Relaxed structures from a DFT study of interstitial Ar in SnO2 (P42/mnm)

They can include metastable forms and reference structures, such as a clean host or a free molecule. Learned potentials proposed many of the starting structures, and made any amorphous part.

A periodic cell (ArO96Sn48, charge +1, atomic moments summing to 0.9 μB), relaxed in r2SCAN:
145
Lattice="-9.5187 -9.5187 0 9.5187 -9.5187 0 0 -9.5187 9.6027" pbc="T T T"
O 3.31 -10.977 0.004
Sn -0.005 -9.515 0.002
Sn 4.763 -9.522 0.001
O 1.449 -8.059 0.004
O -1.462 -6.211 0.006
O -3.298 -3.307 0.006
Ar -7.147 -9.522 1.301
O -0.93 -18.114 1.616
Sn -2.379 -16.646 1.6
Sn 2.357 -16.421 1.605
O -3.81 -15.208 1.594
O 0.902 -15.078 1.615
O -5.66 -13.48 1.615
O 3.819 -13.372 1.599
O -0.949 -13.348 1.594
Sn -7.113 -12.137 1.605
Sn -2.381 -11.909 1.6
Sn 2.374 -11.896 1.6
Sn 7.14 -11.892 1.601
O -8.932 -10.763 1.617
O -3.83 -10.442 1.617
O 0.916 -10.446 1.599
O 5.683 -10.446 1.601
O -0.925 -8.591 1.602
O 3.843 -8.591 1.599
O -5.354 -8.28 1.616
Sn -2.382 -7.145 1.601
Sn 2.385 -7.141 1.6
O -3.844 -5.698 1.6
O 0.94 -5.665 1.599
O -0.917 -3.821 1.6
O -1.512 -20.466 3.225
Sn -0.063 -19.025 3.236
O -3.292 -17.584 3.203
O 1.415 -17.515 3.167
O -6.202 -15.752 3.208
O -1.449 -15.73 3.206
O 3.283 -15.676 3.24
Sn -4.725 -14.323 3.224
Sn 4.775 -14.262 3.202
Sn -0.034 -14.233 3.223
O -8.042 -12.881 3.24
O -3.31 -12.826 3.206
O 1.442 -12.804 3.208
O 6.218 -12.822 3.195
O -6.176 -11.042 3.167
O -1.467 -10.971 3.202
O 3.31 -10.975 3.194
Sn -4.7 -9.53 3.234
Sn -0.002 -9.519 3.198
Sn 4.762 -9.518 3.199
O -3.25 -8.088 3.224
O 1.449 -8.062 3.194
O -1.459 -6.215 3.194
Sn -0.016 -4.775 3.202
O 0.949 -19.941 4.774
O -0.929 -18.108 4.832
O 3.808 -18.133 4.774
Sn -2.378 -16.659 4.807
Sn 2.353 -16.659 4.806
O -3.823 -15.214 4.823
O 0.917 -15.183 4.804
O 5.691 -15.209 4.788
O -5.676 -13.373 4.804
O -0.936 -13.341 4.822
O 3.846 -13.343 4.802
O 8.586 -13.347 4.788
Sn -7.113 -11.897 4.806
Sn -2.382 -11.896 4.807
Sn 2.39 -11.895 4.796
Sn 7.114 -11.902 4.812
O -3.832 -10.447 4.83
O 0.934 -10.447 4.794
O 5.669 -10.439 4.81
O -0.91 -8.598 4.81
O 3.826 -8.59 4.795
Sn -2.356 -7.135 4.811
Sn 2.369 -7.142 4.796
O 0.913 -5.694 4.802
Sn 0 -23.775 6.385
O 1.453 -22.317 6.392
O -1.436 -20.507 6.391
O 3.303 -20.482 6.403
Sn 0.015 -19.055 6.414
Sn -4.783 -19.01 6.395
Sn 4.744 -19.019 6.413
O -3.322 -17.566 6.41
O 1.455 -17.592 6.404
O 6.195 -17.567 6.39
O -6.208 -15.758 6.408
O 3.305 -15.757 6.391
O -1.447 -15.725 6.396
O 8.069 -15.721 6.402
Sn -4.766 -14.288 6.411
Sn 0.006 -14.267 6.411
Sn 4.759 -14.299 6.385
O -3.312 -12.83 6.396
O 1.448 -12.797 6.408
O 6.209 -12.834 6.403
O -1.439 -10.989 6.409
O 3.3 -10.961 6.403
Sn 0.023 -9.545 6.394
O 1.459 -8.076 6.402
O -3.79 -19.951 7.939
O 8.548 -18.123 7.938
O 0.942 -24.656 7.974
O -0.935 -22.864 7.988
O 3.841 -22.865 8.002
Sn -2.371 -21.425 7.991
Sn 2.384 -21.416 8.007
O 0.927 -19.967 8.012
O 5.67 -19.964 7.993
O -0.911 -18.11 7.993
O 3.831 -18.107 8.012
Sn 2.375 -16.658 8.007
Sn -7.172 -16.645 7.997
Sn -2.355 -16.646 7.99
Sn 7.13 -16.649 7.99
O -3.83 -15.206 8.008
O 0.918 -15.208 8.002
O 5.694 -15.21 7.987
O 3.817 -13.418 7.974
O -0.93 -13.349 8.008
Sn -2.404 -11.908 7.989
Sn 2.413 -11.91 7.998
O -5.729 -18.163 8.074
O 0.968 -10.393 8.074
O 1.234 -26.85 9.584
O -1.447 -25.257 9.593
O 3.294 -25.21 9.571
Sn -0.022 -23.775 9.58
O -3.313 -22.336 9.594
O 1.442 -22.33 9.6
O -5.994 -20.743 9.586
O -1.48 -20.477 9.6
O 7.992 -20.463 9.576
Sn -4.628 -19.089 9.561
Sn 9.384 -18.984 9.559
O -3.234 -17.611 9.576
O 6.24 -17.597 9.6
O 3.317 -15.745 9.6
Sn -4.742 -14.264 9.6
Sn -0.018 -14.291 9.6
Sn 4.782 -14.3 9.58
O 1.465 -12.864 9.572

A periodic cell (ArO48Sn24, charge +2), relaxed in HSE06:
73
Lattice="9.5187 0 0 0 9.5187 0 0 0 9.6027" pbc="T T T"
O 6.198 1.44 0.042
O 3.233 3.304 0.002
O 8.017 3.331 0.048
Sn 4.721 4.756 0.03
O 6.117 6.18 0.044
O 1.379 6.295 0.034
O 7.881 7.843 0.036
O 3.346 8.005 0.035
Sn 9.248 9.163 0.018
Sn 9.439 4.861 0.055
Sn 4.804 9.452 0.074
Ar 0.752 1.882 0.189
O 8.436 0.763 1.603
O 3.817 0.958 1.606
Sn 7.082 2.365 1.645
O 5.587 3.799 1.646
O 1.022 3.957 1.642
Sn 2.366 7.134 1.64
O 0.917 8.643 1.569
O 3.765 5.618 1.654
O 8.527 5.659 1.667
Sn 7.027 7.058 1.684
O 5.656 8.582 1.679
Sn 2.618 2.591 1.778
O 1.449 1.523 3.124
Sn 4.713 0.021 3.24
Sn 9.488 0.007 3.204
O 8.079 3.261 3.204
Sn 9.516 4.761 3.239
O 1.399 6.278 3.24
O 8.071 8.018 3.201
O 3.269 8.081 3.22
O 6.155 1.48 3.252
Sn 4.769 4.803 3.274
O 6.183 6.223 3.28
O 3.369 3.336 3.4
O 3.772 0.882 4.849
O 8.568 0.916 4.808
Sn 2.281 2.313 4.814
Sn 7.129 2.388 4.832
O 0.906 3.859 4.835
O 5.723 3.88 4.841
O 3.82 5.731 4.84
O 8.548 5.668 4.816
Sn 2.345 7.168 4.835
Sn 7.173 7.176 4.824
O 5.685 8.588 4.787
O 0.922 8.671 4.828
O 3.338 3.32 6.297
Sn 9.471 0.02 6.434
O 6.203 1.44 6.428
O 1.327 1.585 6.424
Sn 4.761 4.786 6.403
Sn 9.458 4.797 6.407
O 6.168 6.234 6.378
O 1.409 6.253 6.427
Sn 4.807 9.45 6.375
O 8.062 3.273 6.455
O 3.271 8.095 6.459
O 8.025 8.053 6.454
Sn 2.382 2.691 7.856
O 4.098 1.051 8.018
Sn 7.095 2.378 8.038
O 5.628 3.83 8.023
O 0.881 3.957 8.043
O 3.752 5.614 8.016
O 8.516 5.669 8.018
Sn 7.019 7.046 7.99
Sn 2.356 7.144 8.031
O 0.825 8.551 8.045
O 5.653 8.556 8.029
O 8.51 0.834 8.083
O 2.732 0.83 8.502

A periodic cell (ArO48Sn24, charge +1, net moment 1 μB), relaxed in HSE06:
73
Lattice="9.5187 0 0 0 9.5187 0 0 0 9.6027" pbc="T T T"
Ar 2.374 0.01 0
Sn 5.001 0.029 0
O 6.372 1.458 0
O 1.159 1.799 0
O 3.296 3.319 0
O 8.069 3.334 0
Sn 4.759 4.773 0
Sn 9.51 4.763 0
O 1.455 6.216 0
O 6.201 6.202 0
O 3.591 7.738 0
O 7.897 8.078 0
Sn 9.267 9.506 0
O 8.566 0.935 1.636
O 3.996 1.065 1.589
Sn 7.151 2.434 1.626
Sn 2.41 2.493 1.64
O 5.668 3.834 1.601
O 0.948 3.922 1.628
O 3.803 5.613 1.628
O 8.602 5.704 1.6
Sn 2.341 7.044 1.639
Sn 7.118 7.104 1.627
O 0.756 8.472 1.589
O 5.703 8.602 1.637
O 1.494 1.425 3.145
O 3.258 8.112 3.145
Sn 4.757 0.043 3.199
O 6.252 1.464 3.217
O 8.062 3.336 3.208
Sn 4.765 4.75 3.222
Sn 9.505 4.786 3.221
O 6.208 6.201 3.208
O 8.019 8.072 3.218
Sn 9.512 9.494 3.198
O 3.287 3.328 3.255
O 1.464 6.209 3.255
O 3.818 0.929 4.801
O 8.652 0.949 4.801
Sn 2.333 2.35 4.802
Sn 7.165 2.383 4.801
O 0.88 3.801 4.802
O 5.688 3.83 4.801
O 3.871 5.736 4.801
O 8.583 5.706 4.801
Sn 2.419 7.186 4.801
Sn 7.104 7.154 4.801
O 0.933 8.608 4.802
O 5.617 8.588 4.802
O 3.287 3.328 6.348
O 1.463 6.21 6.348
Sn 4.757 0.043 6.404
O 6.251 1.465 6.386
O 8.062 3.336 6.395
Sn 4.765 4.75 6.381
Sn 9.505 4.786 6.382
O 6.208 6.201 6.395
O 8.018 8.073 6.385
Sn 9.512 9.494 6.405
O 1.493 1.425 6.458
O 3.257 8.112 6.458
O 8.566 0.935 7.967
O 3.996 1.065 8.014
Sn 7.151 2.434 7.977
Sn 2.41 2.493 7.963
O 5.667 3.833 8.002
O 0.949 3.923 7.975
O 3.803 5.614 7.975
O 8.601 5.704 8.003
Sn 2.341 7.043 7.965
Sn 7.119 7.104 7.976
O 0.755 8.471 8.014
O 5.703 8.602 7.966

A periodic cell (ArO48Sn24), relaxed in HSE06:
73
Lattice="9.5187 0 0 0 9.5187 0 0 0 9.6027" pbc="T T T"
Ar 2.39 0.007 0.785
O 8.586 0.935 1.621
O 4.213 1.239 1.639
Sn 7.122 2.389 1.607
Sn 2.427 2.537 1.598
O 5.7 3.845 1.584
O 0.976 3.958 1.617
O 3.801 5.567 1.617
O 8.597 5.681 1.583
Sn 2.351 6.99 1.596
Sn 7.174 7.136 1.606
O 0.57 8.29 1.638
O 5.71 8.589 1.621
O 1.5 1.439 3.119
O 3.279 8.087 3.118
Sn 4.794 0.045 3.194
O 6.32 1.43 3.245
O 3.29 3.346 3.25
O 8.078 3.319 3.186
Sn 4.793 4.745 3.205
Sn 9.503 4.78 3.204
O 1.488 6.18 3.249
O 6.219 6.207 3.186
O 7.98 8.093 3.244
Sn 9.503 9.482 3.193
O 3.823 0.922 4.785
O 8.66 0.929 4.807
Sn 2.346 2.358 4.783
Sn 7.201 2.382 4.803
O 0.901 3.826 4.795
O 5.715 3.826 4.789
O 3.877 5.7 4.795
O 8.583 5.7 4.788
Sn 7.097 7.143 4.803
Sn 2.433 7.169 4.783
O 0.956 8.604 4.784
O 5.638 8.597 4.807
Sn 4.744 0.048 6.4
O 1.468 1.438 6.397
O 6.209 1.495 6.386
O 3.316 3.251 6.375
O 8.088 3.326 6.393
Sn 4.767 4.711 6.377
Sn 0.011 4.815 6.378
O 6.209 6.199 6.393
O 1.46 6.276 6.374
O 8.088 8.031 6.386
O 3.31 8.088 6.397
Sn 0.034 9.478 6.4
O 8.561 0.902 7.933
O 0.963 3.936 7.938
O 3.816 5.591 7.938
O 5.734 8.623 7.934
Sn 2.348 2.407 7.987
Sn 7.165 2.408 7.975
O 5.705 3.837 7.996
O 8.59 5.688 7.996
Sn 2.429 7.118 7.986
Sn 7.131 7.118 7.975
O 3.824 0.891 8.064
O 0.955 8.634 8.064
O 1.152 1.827 9.543
O 3.622 7.699 9.544
Sn 9.375 0.042 9.585
O 6.343 1.42 9.565
O 3.322 3.321 9.56
O 8.067 3.312 9.598
Sn 0.003 4.736 9.578
Sn 4.774 4.789 9.578
O 1.455 6.203 9.559
O 6.229 6.213 9.597
O 7.955 8.106 9.565
Sn 4.924 9.484 9.586

A periodic cell (ArO48Sn24, charge +2), relaxed in DD-RSH-CAM:
73
Lattice="9.5187 0 0 0 9.5187 0 0 0 9.6027" pbc="T T T"
O 6.209 1.433 0.045
O 3.22 3.321 0.005
O 8.02 3.324 0.046
Sn 4.723 4.759 0.03
O 6.13 6.172 0.044
O 1.398 6.277 0.033
O 7.867 7.851 0.038
O 3.324 8.028 0.035
Sn 9.234 9.16 0.019
Sn 9.438 4.859 0.055
Sn 4.813 9.445 0.076
Ar 0.767 1.87 0.175
O 8.455 0.777 1.605
O 3.833 0.966 1.609
Sn 7.084 2.367 1.645
O 5.586 3.802 1.645
O 1.003 3.941 1.644
Sn 2.368 7.136 1.639
O 0.889 8.619 1.573
O 3.784 5.636 1.652
O 8.539 5.666 1.665
Sn 7.027 7.053 1.685
O 5.645 8.571 1.68
Sn 2.614 2.586 1.776
O 1.466 1.516 3.129
Sn 4.716 0.016 3.242
Sn 9.483 0.002 3.207
O 6.168 1.47 3.249
O 8.062 3.269 3.208
Sn 9.512 4.76 3.239
O 1.417 6.261 3.238
O 8.052 8.027 3.204
O 3.256 8.09 3.221
Sn 4.771 4.805 3.275
O 6.193 6.213 3.28
O 3.353 3.351 3.391
O 3.788 0.895 4.849
O 8.576 0.92 4.809
Sn 2.287 2.323 4.815
Sn 7.125 2.386 4.833
O 0.893 3.856 4.837
O 5.706 3.868 4.841
O 3.829 5.734 4.841
O 8.561 5.681 4.814
Sn 2.347 7.164 4.835
Sn 7.167 7.173 4.824
O 5.673 8.581 4.791
O 0.905 8.655 4.827
O 3.329 3.336 6.3
Sn 9.471 0.018 6.434
O 6.21 1.434 6.431
O 1.339 1.581 6.415
Sn 4.766 4.79 6.404
Sn 9.448 4.803 6.405
O 1.416 6.247 6.429
O 6.185 6.221 6.381
Sn 4.805 9.447 6.378
O 8.046 3.283 6.455
O 3.263 8.097 6.455
O 8.02 8.053 6.45
Sn 2.371 2.712 7.849
O 4.101 1.011 8.032
Sn 7.093 2.376 8.04
O 5.619 3.823 8.025
O 0.865 3.954 8.037
O 3.769 5.63 8.016
O 8.526 5.678 8.023
Sn 7.021 7.047 7.991
Sn 2.356 7.147 8.031
O 5.651 8.545 8.028
O 8.516 0.835 8.08
O 0.819 8.552 8.05
O 2.753 0.876 8.487

A periodic cell (ArO48Sn24), relaxed in DD-RSH-CAM:
73
Lattice="9.5187 0 0 0 9.5187 0 0 0 9.6027" pbc="T T T"
Ar 2.39 0.006 0.785
O 8.586 0.93 1.613
Sn 7.133 2.396 1.605
Sn 2.415 2.529 1.595
O 5.7 3.844 1.589
O 0.96 3.949 1.613
O 3.817 5.575 1.613
O 8.597 5.681 1.588
Sn 2.363 6.997 1.595
Sn 7.165 7.129 1.605
O 5.711 8.595 1.613
O 4.2 1.214 1.652
O 0.582 8.313 1.651
O 1.493 1.454 3.127
O 3.286 8.073 3.127
Sn 4.799 0.046 3.196
O 6.318 1.446 3.24
O 3.287 3.345 3.237
O 8.077 3.318 3.191
Sn 4.791 4.747 3.208
Sn 9.505 4.779 3.208
O 1.491 6.18 3.237
O 6.22 6.208 3.191
O 7.98 8.079 3.239
Sn 9.499 9.479 3.195
O 3.833 0.923 4.789
O 8.649 0.922 4.803
Sn 2.355 2.361 4.783
Sn 7.193 2.383 4.806
O 0.905 3.831 4.795
O 5.706 3.829 4.791
O 3.873 5.694 4.795
O 8.59 5.696 4.79
Sn 7.104 7.143 4.805
Sn 2.423 7.164 4.782
O 0.946 8.602 4.789
O 5.649 8.604 4.804
Sn 4.747 0.037 6.399
O 1.468 1.448 6.394
O 6.216 1.488 6.388
O 3.308 3.262 6.378
O 8.083 3.32 6.391
Sn 4.769 4.718 6.378
Sn 0.009 4.808 6.377
O 6.214 6.206 6.391
O 1.47 6.264 6.377
O 8.081 8.037 6.387
O 3.309 8.077 6.393
Sn 0.031 9.488 6.398
O 8.564 0.9 7.944
O 0.948 3.934 7.942
O 3.83 5.593 7.942
O 5.731 8.625 7.945
Sn 2.346 2.414 7.987
Sn 7.164 2.407 7.974
O 5.705 3.835 7.991
O 8.591 5.691 7.99
Sn 2.43 7.112 7.987
Sn 7.132 7.12 7.974
O 3.838 0.899 8.054
O 0.94 8.626 8.053
O 1.176 1.814 9.529
O 3.598 7.712 9.531
Sn 9.382 0.03 9.586
O 6.334 1.433 9.568
O 3.317 3.324 9.57
O 8.068 3.313 9.594
Sn 9.515 4.747 9.576
Sn 4.782 4.779 9.576
O 1.46 6.201 9.569
O 6.229 6.213 9.594
O 7.963 8.093 9.569
Sn 4.915 9.496 9.587

A periodic cell (ArO48Sn24, charge +1, net moment 1 μB), relaxed in HSE06:
73
Lattice="9.5187 0 0 0 9.5187 0 0 0 9.6027" pbc="T T T"
Ar 2.235 0.215 0.002
O 6.325 1.445 0
O 3.338 3.294 0
O 8.085 3.314 0
Sn 4.771 4.762 0
Sn 9.504 4.787 0
O 1.453 6.222 0
O 6.187 6.187 0
O 3.54 7.81 0
O 7.886 7.99 0
Sn 9.219 9.4 0
Sn 4.93 9.502 0
O 8.567 0.9 1.611
O 3.971 1.044 1.601
Sn 7.151 2.412 1.618
O 5.684 3.833 1.608
O 0.972 3.955 1.629
O 3.806 5.596 1.628
O 8.575 5.682 1.606
Sn 2.381 7.071 1.615
Sn 7.088 7.076 1.637
O 0.758 8.457 1.587
O 5.708 8.598 1.639
Sn 2.441 2.538 1.662
O 1.479 1.446 3.128
Sn 4.764 0.04 3.205
O 6.255 1.463 3.217
O 8.095 3.307 3.198
Sn 4.775 4.748 3.227
Sn 9.514 4.795 3.22
O 1.466 6.229 3.238
O 6.197 6.207 3.228
O 3.281 8.102 3.157
O 8.03 8.057 3.206
Sn 0 9.486 3.196
O 3.31 3.321 3.28
O 3.808 0.922 4.801
O 8.65 0.929 4.801
Sn 2.322 2.335 4.801
Sn 7.181 2.38 4.802
O 0.9 3.817 4.802
O 5.716 3.835 4.802
O 3.865 5.717 4.801
O 8.579 5.7 4.801
Sn 2.418 7.173 4.801
Sn 7.122 7.168 4.801
O 0.951 8.62 4.802
O 5.646 8.604 4.802
O 3.31 3.321 6.323
Sn 4.764 0.039 6.399
O 6.255 1.464 6.386
O 8.095 3.307 6.405
Sn 4.775 4.748 6.376
Sn 9.514 4.795 6.383
O 1.466 6.23 6.366
O 6.197 6.207 6.375
O 3.281 8.101 6.446
O 8.03 8.058 6.397
Sn 0 9.486 6.407
O 1.478 1.446 6.474
Sn 2.441 2.537 7.94
O 8.566 0.899 7.991
O 3.969 1.042 8.002
Sn 7.151 2.412 7.985
O 5.684 3.833 7.995
O 0.973 3.955 7.975
O 3.806 5.596 7.974
O 8.575 5.682 7.997
Sn 2.381 7.071 7.988
Sn 7.088 7.076 7.966
O 0.758 8.458 8.016
O 5.708 8.598 7.965
O 1.096 1.998 9.602

A periodic cell (ArO48Sn24, charge +2), relaxed in HSE06:
73
Lattice="9.5187 0 0 0 9.5187 0 0 0 9.6027" pbc="T T T"
O 6.295 1.379 0.034
O 3.304 3.233 0.002
O 8.005 3.346 0.035
Sn 4.756 4.721 0.03
O 6.18 6.117 0.044
O 1.44 6.198 0.042
O 7.843 7.881 0.036
O 3.331 8.017 0.048
Sn 9.163 9.248 0.018
Sn 9.452 4.804 0.074
Sn 4.861 9.439 0.055
Ar 1.882 0.752 0.189
O 8.643 0.917 1.569
O 3.957 1.022 1.642
Sn 7.134 2.366 1.64
O 0.958 3.817 1.607
O 3.799 5.587 1.646
Sn 2.365 7.082 1.645
O 0.763 8.436 1.603
O 5.618 3.765 1.655
O 8.582 5.656 1.679
Sn 7.058 7.027 1.684
O 5.659 8.527 1.668
Sn 2.591 2.618 1.778
O 1.523 1.449 3.124
O 6.278 1.399 3.24
O 8.081 3.269 3.22
Sn 0.021 4.713 3.24
O 3.261 8.079 3.204
O 8.018 8.071 3.201
Sn 0.007 9.488 3.204
Sn 4.761 9.516 3.239
Sn 4.803 4.769 3.274
O 1.48 6.155 3.252
O 6.223 6.183 3.28
O 3.336 3.369 3.4
O 3.859 0.906 4.835
O 8.671 0.922 4.828
Sn 2.313 2.281 4.814
Sn 7.168 2.345 4.835
O 0.882 3.772 4.849
O 5.731 3.82 4.84
O 3.88 5.723 4.84
O 8.588 5.685 4.786
Sn 2.388 7.129 4.832
Sn 7.176 7.173 4.824
O 5.668 8.548 4.816
O 0.916 8.568 4.808
O 3.32 3.338 6.297
O 1.585 1.327 6.424
O 6.253 1.409 6.427
Sn 4.786 4.761 6.403
Sn 9.45 4.807 6.375
O 1.44 6.203 6.428
O 6.234 6.168 6.378
Sn 0.02 9.471 6.434
Sn 4.797 9.458 6.407
O 8.095 3.271 6.459
O 8.053 8.025 6.454
O 3.273 8.062 6.455
Sn 2.691 2.382 7.856
O 8.551 0.825 8.045
O 3.957 0.881 8.043
Sn 7.144 2.356 8.031
O 5.614 3.752 8.016
O 1.051 4.098 8.018
O 3.83 5.628 8.023
O 8.556 5.653 8.029
Sn 7.046 7.019 7.99
Sn 2.378 7.095 8.038
O 5.669 8.516 8.019
O 0.834 8.51 8.083
O 0.83 2.732 8.502

A periodic cell (ArO48Sn24, charge +1, net moment 1 μB), relaxed in DD-RSH-CAM:
73
Lattice="9.5187 0 0 0 9.5187 0 0 0 9.6027" pbc="T T T"
Ar 2.236 0.232 0.001
O 6.317 1.452 0
O 1.074 1.994 -0.001
O 3.321 3.288 0
O 8.086 3.31 0
Sn 4.769 4.763 0
Sn 9.502 4.79 0
O 1.446 6.223 0
O 6.189 6.188 0
O 3.531 7.792 0
O 7.892 7.984 0
Sn 9.219 9.395 0
Sn 4.931 9.504 0
O 8.56 0.892 1.608
O 3.969 1.041 1.606
Sn 7.151 2.411 1.618
O 5.684 3.835 1.607
O 0.965 3.948 1.628
O 3.808 5.585 1.629
O 8.575 5.678 1.608
Sn 2.39 7.067 1.609
Sn 7.09 7.08 1.635
O 0.764 8.476 1.588
O 5.706 8.602 1.635
Sn 2.444 2.545 1.674
O 1.481 1.456 3.133
Sn 4.765 0.038 3.204
O 6.254 1.469 3.217
O 8.091 3.305 3.2
Sn 4.779 4.751 3.226
Sn 9.517 4.792 3.219
O 1.47 6.231 3.231
O 6.199 6.213 3.225
O 3.284 8.093 3.159
O 8.03 8.052 3.206
Sn 9.516 9.487 3.196
O 3.313 3.323 3.282
O 3.812 0.918 4.801
O 8.647 0.922 4.801
Sn 2.33 2.339 4.801
Sn 7.178 2.38 4.801
O 0.904 3.824 4.802
O 5.715 3.843 4.802
O 3.867 5.713 4.801
O 8.585 5.697 4.801
Sn 2.415 7.171 4.801
Sn 7.125 7.166 4.802
O 0.947 8.619 4.802
O 5.65 8.609 4.802
O 3.313 3.323 6.321
Sn 4.765 0.038 6.399
O 6.253 1.469 6.386
O 8.091 3.305 6.402
Sn 4.779 4.751 6.377
Sn 9.517 4.792 6.384
O 1.47 6.231 6.372
O 6.199 6.213 6.378
O 3.284 8.092 6.444
O 8.03 8.053 6.397
Sn 9.517 9.487 6.407
O 1.48 1.456 6.469
Sn 2.444 2.544 7.929
O 8.559 0.892 7.994
O 3.968 1.04 7.997
Sn 7.151 2.411 7.985
O 5.684 3.835 7.997
O 0.966 3.948 7.975
O 3.808 5.585 7.974
O 8.575 5.678 7.995
Sn 2.39 7.067 7.994
Sn 7.09 7.08 7.968
O 0.764 8.475 8.016
O 5.706 8.602 7.969
